Crystal record: Li2TaBiSe6 (R-3)

This crystal was built from Na2TaBiO6 (R3) by replacing O by Se, then replacing Na by Li.

We optimised the atoms and lattice with plane-wave PBEsol in VASP, keeping the symmetry. We then ran the hybrid HSE06 (VASP) on the result. For comparison we relaxed it with the machine-learned potential PET-OMat-S and r2SCAN (GPAW).

Computing times, on virtual CPUs of a shared AMD EPYC server
Method | k-points | One run
PBEsol (VASP) | 5×5×5 | not given
r2SCAN (GPAW) | 5×5×5 | 2.4 min on 8 CPUs
HSE06 (VASP) | 6×6×6 | not given
PET-OMat-S | n/a | under 1 s on 1 CPU
One run is the wall time to compute the 10-atom cell from scratch, at fixed geometry with those k-points, plus any analysis of its bands, orbitals and charges, which differs between methods. HSE06 (VASP) takes its exact exchange from every second k-point along each axis.

An atom moved by 0.9 Å as the cell relaxed, so its bonds may not be those that it was built with. A machine-learned potential finds that this structure, once disturbed, distorts and gains at least 54 meV per atom. In a related crystal, the density of states at E_F still moved on a denser k-mesh. HSE06 tends to make a metal's bands too wide and its moments too large, so a GGA is often nearer to measurement. The density of states is a broadened average over interpolated bands, and can be 20% or more from the value at the Fermi level itself.

The crystal is trigonal (R-3). Its primitive cell in POSCAR format:
Li2TaBiSe6
1.0
3.4216 1.9755 5.6443
-3.4216 1.9755 5.6443
0 -3.9509 5.6443
Se Li Ta Bi
6 2 1 1
Direct
0.3568 0.7087 0.9834
0.7087 0.9834 0.3568
0.9834 0.3568 0.7087
0.8167 0.5419 0.1685
0.5419 0.1685 0.8167
0.1685 0.8167 0.5419
0.9409 0.9409 0.9409
0.5845 0.5845 0.5845
0.7627 0.7627 0.7627
0.2627 0.2627 0.2627

Property | Method and value
Formation energy (eV/atom) | PBEsol gives −0.551, PET-OMat-S gives −0.560, r2SCAN gives −0.654
Volume per atom (Å³) | PBEsol gives 22.89, PET-OMat-S gives 23.97, r2SCAN gives 23.71
Density of states at E_F (states/eV per atom) | PBEsol gives 0.70, HSE06 gives 0.52, r2SCAN gives 0.70

It has no band gap in PBEsol, and the states at the Fermi level are mainly Se p. It has none in HSE06 either.

At 0 K, PET-OMat-S finds almost no stiffness against one strain.